Relaxed structures: InAlTe2

In InAlTe2, a fraction x of the Al atoms was replaced by Ga. Every composition used one cell of 8 atoms with 2 of these sites, and the atoms and the lattice relaxed.

InAlTe2 (Cm), relaxed in LDA (GPAW):
{"group": "Cm", "cell": {"a": 6.755, "b": 11.759, "c": 6.626, "beta": 119.88}, "sites": [["Al", "2a", 0.2261, 0.5, 0.3109], ["Al", "2a", 0.2579, 0, 0.5673], ["In", "4b", 0.0028, 0.2257, 0.0137], ["Te", "2a", 0.1832, 0.5, 0.8909], ["Te", "2a", 0.2997, 0, 0.1929], ["Te", "4b", 0.493, 0.3266, 0.5237]]}

In2AlGaTe4 (Cm), relaxed in PBEsol (our DFT code):
{"group": "Cm", "cell": {"a": 6.824, "b": 11.911, "c": 6.718, "beta": 120.17}, "sites": [["Al", "2a", 0.226, 0.5, 0.3111], ["Ga", "2a", 0.2602, 0, 0.5647], ["In", "4b", 0.0012, 0.2283, 0.015], ["Te", "2a", 0.1839, 0.5, 0.8934], ["Te", "2a", 0.2991, 0, 0.1908], ["Te", "4b", 0.4934, 0.3277, 0.5235]]}

In2AlGaTe4 (Cm), relaxed in r2SCAN (our DFT code):
{"group": "Cm", "cell": {"a": 6.904, "b": 12.621, "c": 6.888, "beta": 119.83}, "sites": [["Al", "2a", 0.0848, 0.5, 0.3087], ["Ga", "2a", 0.3138, 0, 0.5744], ["In", "4b", 0.4943, 0.2919, 0.9983], ["Te", "2a", 0.225, 0, 0.9008], ["Te", "2a", 0.4057, 0.5, 0.214], ["Te", "4b", 0.0304, 0.3392, 0.5211]]}

In2AlGaTe4 (Cm), relaxed in LDA (GPAW):
{"group": "Cm", "cell": {"a": 6.744, "b": 11.692, "c": 6.626, "beta": 120.01}, "sites": [["Al", "2a", 0.2251, 0.5, 0.3125], ["Ga", "2a", 0.2597, 0, 0.5668], ["In", "4b", 0.0032, 0.2283, 0.012], ["Te", "2a", 0.1849, 0.5, 0.8931], ["Te", "2a", 0.2966, 0, 0.1897], ["Te", "4b", 0.4929, 0.3255, 0.5253]]}

In2AlGaTe4 (Cm), relaxed in GAM (VASP) (doubtful: it relaxed to a cell whose proportions differ from the given one's by over 8%):
{"group": "Cm", "cell": {"a": 7.079, "b": 14.215, "c": 7.037, "beta": 117.95}, "sites": [["Al", "2a", 0.0825, 0.5, 0.3124], ["Ga", "2a", 0.315, 0, 0.5729], ["In", "4b", 0.4895, 0.3122, 0.9898], ["Te", "2a", 0.2434, 0, 0.9137], ["Te", "2a", 0.4107, 0.5, 0.2309], ["Te", "4b", 0.024, 0.3544, 0.5137]]}

InGaTe2 (Cm), relaxed in HSE06 (our DFT code):
{"group": "Cm", "cell": {"a": 6.895, "b": 12.582, "c": 6.861, "beta": 119.84}, "sites": [["Ga", "2a", 0.0865, 0.5, 0.3062], ["Ga", "2a", 0.3115, 0, 0.5742], ["In", "4b", 0.498, 0.2875, 0.0033], ["Te", "2a", 0.2202, 0, 0.8998], ["Te", "2a", 0.4058, 0.5, 0.2087], ["Te", "4b", 0.0292, 0.3393, 0.5208]]}

InGaTe2 (Cm), relaxed in PBEsol (our DFT code):
{"group": "Cm", "cell": {"a": 6.803, "b": 11.894, "c": 6.718, "beta": 120.14}, "sites": [["Ga", "2a", 0.2224, 0.5, 0.31], ["Ga", "2a", 0.2612, 0, 0.5672], ["In", "4b", 0.0038, 0.2295, 0.0137], ["Te", "2a", 0.1865, 0.5, 0.8934], ["Te", "2a", 0.2948, 0, 0.1896], ["Te", "4b", 0.493, 0.3275, 0.5247]]}

InGaTe2 (Cm), relaxed in r2SCAN (our DFT code):
{"group": "Cm", "cell": {"a": 6.889, "b": 12.57, "c": 6.883, "beta": 119.83}, "sites": [["Ga", "2a", 0.0864, 0.5, 0.3066], ["Ga", "2a", 0.3148, 0, 0.5768], ["In", "4b", 0.492, 0.2897, 0.998], ["Te", "2a", 0.2211, 0, 0.8997], ["Te", "2a", 0.4079, 0.5, 0.2121], ["Te", "4b", 0.0321, 0.3389, 0.5229]]}

InGaTe2 (Cm), relaxed in LDA (GPAW):
{"group": "Cm", "cell": {"a": 6.722, "b": 11.619, "c": 6.614, "beta": 119.88}, "sites": [["Ga", "2a", 0.2221, 0.5, 0.3119], ["Ga", "2a", 0.2599, 0, 0.5685], ["In", "4b", 0.0065, 0.2307, 0.0118], ["Te", "2a", 0.1867, 0.5, 0.8924], ["Te", "2a", 0.2926, 0, 0.1876], ["Te", "4b", 0.492, 0.3244, 0.5264]]}

InGaTe2 (Cm), relaxed in GAM (VASP) (doubtful: it relaxed to a cell whose proportions differ from the given one's by over 8%):
{"group": "Cm", "cell": {"a": 7.138, "b": 14.042, "c": 7.085, "beta": 118.25}, "sites": [["Ga", "2a", 0.0877, 0.5, 0.3096], ["Ga", "2a", 0.3165, 0, 0.5783], ["In", "4b", 0.4837, 0.3088, 0.9858], ["Te", "2a", 0.2391, 0, 0.9109], ["Te", "2a", 0.4172, 0.5, 0.2303], ["Te", "4b", 0.0253, 0.3532, 0.518]]}
